Crystal record: TaNbNi2Pt2 (Pmm2)

TaNbNi2Pt2 was built from NbPt2 (Immm) by making a 2 + 2 superlattice of Pt and Ni (100) planes, then replacing 50% of the Nb by Ta in an ordered pattern.

VASP relaxed the cell in PBEsol, with PBE PAW potentials (Ni, Nb_sv, Ta_pv, Pt), a 450 eV cutoff, Gaussian smearing of 0.1 eV. That geometry also served for the hybrid HSE06 (VASP).

Computing times, on virtual CPUs of a shared AMD EPYC server
Method | k-points | One run
PBEsol (VASP) | 9×6×4 | not given
r2SCAN (Quantum ESPRESSO) | 9×6×4 | 18 min on 16 CPUs
MS-PBEl (VASP) | 9×6×4 | not given
HSE06 (VASP) | 8×6×4 | not given
One run is the wall time to compute the 12-atom cell from scratch, at fixed geometry with those k-points, plus any analysis of its bands, orbitals and charges, which differs between methods. HSE06 (VASP) takes its exact exchange from every second k-point along each axis.

The properties listed below are for a state with no moment on Ni. HSE06 tends to make a metal's bands too wide and its moments too large, so a GGA is often nearer to measurement. The density of states is a broadened average over interpolated bands, and can be 20% or more from the value at the Fermi level itself.

data_TaNbNi2Pt2
_symmetry_space_group_name_H-M 'Pmm2'
_symmetry_Int_Tables_number 25
_cell_length_a 3.744
_cell_length_b 8.211
_cell_length_c 5.548
_cell_angle_alpha 90
_cell_angle_beta 90
_cell_angle_gamma 90
loop_
_atom_site_label
_atom_site_fract_x
_atom_site_fract_y
_atom_site_fract_z
Ta1 0 0 0.9845
Nb1 0 0 0.4949
Nb2 0.5 0.5 0.7662
Ta2 0.5 0.5 0.2559
Ni1 0 0.3368 0.9963
Pt1 0 0.3283 0.5196
Ni2 0.5 0.1636 0.7542
Pt2 0.5 0.1719 0.2292

Method | Formation energy (eV/atom) | Volume per atom (Å³) | Density of states within 0.4 eV of E_F (states/eV per atom)
PBEsol | −0.519 | 14.21 | 0.67
HSE06 | n/a | n/a | 0.47

It has no band gap in PBEsol. It has none in HSE06 either. The machine-learned potential SevenNet-l3i5 has no result, as it relaxes the crystal to another structure.